Relaxed structures: WFe4

In WFe4, every W atom was replaced by V, Cr, Nb or Re. Each began in the structure of WFe4, and the atoms and the lattice relaxed within its symmetry.

WFe4 (I4/mmm), spin-polarized, relaxed in PBEsol (our DFT code):
{"group": "I4/mmm", "cell": {"a": 2.884, "c": 14.306}, "sites": [["Fe", "4e", 0, 0, 0.2016], ["Fe", "4e", 0, 0, 0.3931], ["W", "2a", 0, 0, 0]]}

WFe4 (I4/mmm), spin-polarized, relaxed in TM (VASP):
{"group": "I4/mmm", "cell": {"a": 2.899, "c": 14.371}, "sites": [["Fe", "4e", 0, 0, 0.2012], ["Fe", "4e", 0, 0, 0.3931], ["W", "2a", 0, 0, 0]]}

WFe4 (I4/mmm), spin-polarized, relaxed in HSE06 (our DFT code):
{"group": "I4/mmm", "cell": {"a": 3.015, "c": 14.351}, "sites": [["Fe", "4e", 0, 0, 0.2028], ["Fe", "4e", 0, 0, 0.3931], ["W", "2a", 0, 0, 0]]}

WFe4 (I4/mmm), spin-polarized, relaxed in HISS (our DFT code) (doubtful: it relaxed to a cell whose proportions differ from the given one's by over 8%):
{"group": "I4/mmm", "cell": {"a": 3.094, "c": 14.059}, "sites": [["Fe", "4e", 0, 0, 0.2051], ["Fe", "4e", 0, 0, 0.3935], ["W", "2a", 0, 0, 0]]}

VFe4 (I4/mmm), spin-polarized, relaxed in PBEsol (our DFT code) (doubtful):
{"group": "I4/mmm", "cell": {"a": 2.842, "c": 13.916}, "sites": [["Fe", "4e", 0, 0, 0.2001], ["Fe", "4e", 0, 0, 0.4005], ["V", "2a", 0, 0, 0]]}

VFe4 (I4/mmm), spin-polarized, relaxed in TM (VASP) (doubtful):
{"group": "I4/mmm", "cell": {"a": 2.86, "c": 14.041}, "sites": [["Fe", "4e", 0, 0, 0.2], ["Fe", "4e", 0, 0, 0.3996], ["V", "2a", 0, 0, 0]]}

CrFe4 (I4/mmm), spin-polarized, relaxed in PBEsol (our DFT code):
{"group": "I4/mmm", "cell": {"a": 2.803, "c": 13.937}, "sites": [["Cr", "2a", 0, 0, 0], ["Fe", "4e", 0, 0, 0.1996], ["Fe", "4e", 0, 0, 0.4012]]}

CrFe4 (I4/mmm), spin-polarized, relaxed in TM (VASP) (doubtful):
{"group": "I4/mmm", "cell": {"a": 2.821, "c": 13.998}, "sites": [["Cr", "2a", 0, 0, 0], ["Fe", "4e", 0, 0, 0.1994], ["Fe", "4e", 0, 0, 0.4012]]}

NbFe4 (I4/mmm), spin-polarized, relaxed in PBEsol (our DFT code):
{"group": "I4/mmm", "cell": {"a": 2.923, "c": 14.34}, "sites": [["Fe", "4e", 0, 0, 0.2019], ["Fe", "4e", 0, 0, 0.3908], ["Nb", "2a", 0, 0, 0]]}

NbFe4 (I4/mmm), spin-polarized, relaxed in TM (VASP):
{"group": "I4/mmm", "cell": {"a": 2.938, "c": 14.424}, "sites": [["Fe", "4e", 0, 0, 0.2017], ["Fe", "4e", 0, 0, 0.3909], ["Nb", "2a", 0, 0, 0]]}

NbFe4 (I4/mmm), spin-polarized, relaxed in HISS (our DFT code) (doubtful: it relaxed to a cell whose proportions differ from the given one's by over 8%):
{"group": "I4/mmm", "cell": {"a": 3.171, "c": 14.222}, "sites": [["Fe", "4e", 0, 0, 0.2066], ["Fe", "4e", 0, 0, 0.3913], ["Nb", "2a", 0, 0, 0]]}

ReFe4 (I4/mmm), spin-polarized, relaxed in PBEsol (our DFT code):
{"group": "I4/mmm", "cell": {"a": 2.839, "c": 14.479}, "sites": [["Fe", "4e", 0, 0, 0.2018], ["Fe", "4e", 0, 0, 0.3928], ["Re", "2a", 0, 0, 0]]}

ReFe4 (I4/mmm), spin-polarized, relaxed in TM (VASP):
{"group": "I4/mmm", "cell": {"a": 2.857, "c": 14.469}, "sites": [["Fe", "4e", 0, 0, 0.2013], ["Fe", "4e", 0, 0, 0.3938], ["Re", "2a", 0, 0, 0]]}
